Relaxed structures: ScNbSi2

Films of ScNbSi2 with (010) faces were cut to different thicknesses. Each has the bulk's composition, and bare surfaces. Indices refer to the conventional cell of the ordered crystal (Pmn21). The in-plane lattice was held at the bulk's, and all atoms relaxed.

The (010) surface of ScNbSi2 (Pmn21), 6.9 Å film, relaxed in PBE (GPAW):
8
Lattice="5.1706 0 0 0 3.6874 0 0 0 18.888" pbc="T T F"
Sc 1.98 0 6.792
Si 4.501 0 7.325
Si 0.661 1.844 8.092
Nb 3.2 1.844 8.971
Nb 0.614 0 9.917
Si 3.246 0 10.796
Si 1.915 1.844 11.563
Sc 4.565 1.844 12.096

The (010) surface of ScNbSi2 (Pmn21), 13.9 Å film, relaxed in PBE (GPAW):
16
Lattice="5.1706 0 0 0 3.6874 0 0 0 25.8342" pbc="T T F"
Sc 1.985 0 6.787
Si 4.507 0 7.322
Si 0.67 1.844 8.078
Nb 3.207 1.844 8.963
Nb 0.629 0 9.909
Si 3.317 0 10.82
Si 1.854 1.844 11.405
Sc 4.515 1.844 12.388
Sc 1.929 0 13.447
Si 4.439 0 14.43
Si 0.732 1.844 15.014
Nb 3.214 1.844 15.925
Nb 0.622 0 16.871
Si 3.255 0 17.756
Si 1.921 1.844 18.512
Sc 4.57 1.844 19.047
